Relaxed structures: Au2Cu

Biaxial strain was applied to Au2Cu in the (0001) plane. Positive strain is tensile. Indices refer to the conventional cell of the ordered crystal (P-3m1). On the cubic axes of the simpler crystal in which Cu and Au aren't told apart, (0001) is of the type {111}. The atoms and the rest of the lattice relaxed, so that the only stress is the imposed one.

Au2Cu (P-3m1), -0.75% biaxial strain in the (0001) plane, relaxed in PBE (Quantum ESPRESSO) (doubtful):
{"group": "P-3m1", "cell": {"a": 2.872, "c": 6.753}, "sites": [["Au", "2d", "1/3", "2/3", 0.1861], ["Cu", "1b", 0, 0, 0.5]]}

Au2Cu (P-3m1), +0.75% biaxial strain in the (0001) plane, relaxed in PBE (Quantum ESPRESSO) (doubtful):
{"group": "P-3m1", "cell": {"a": 2.915, "c": 6.641}, "sites": [["Au", "2d", "1/3", "2/3", 0.1858], ["Cu", "1b", 0, 0, 0.5]]}

Au2Cu (P-3m1), +1.5% biaxial strain in the (0001) plane, relaxed in PBE (Quantum ESPRESSO) (doubtful):
{"group": "P-3m1", "cell": {"a": 2.937, "c": 6.588}, "sites": [["Au", "2d", "1/3", "2/3", 0.1857], ["Cu", "1b", 0, 0, 0.5]]}

Au2Cu (P-3m1), +1.5% biaxial strain in the (0001) plane, other dimensions held, relaxed in PBE (Quantum ESPRESSO) (doubtful):
{"group": "P-3m1", "cell": {"a": 2.937, "c": 6.694}, "sites": [["Au", "2d", "1/3", "2/3", 0.1865], ["Cu", "1b", 0, 0, 0.5]]}
